Relaxed structures: Ga2AlAs2Sb

In Ga2AlAs2Sb, every As atom was replaced by N or P. Each began in the structure of Ga2AlAs2Sb, and the atoms and the lattice relaxed within its symmetry.

Ga2AlP2Sb (Imm2), held on the lattice of Ga2AlAs2Sb, relaxed in PBEsol:
{"group": "Imm2", "cell": {"a": 4.121, "b": 4.122, "c": 17.43}, "sites": [["Al", "2b", 0, 0.5, 0.6542], ["Ga", "2b", 0, 0.5, 0.3455], ["Ga", "2b", 0, 0.5, 0.9996], ["P", "2a", 0, 0, 0.0772], ["P", "2a", 0, 0, 0.4227], ["Sb", "2a", 0, 0, 0.7507]]}
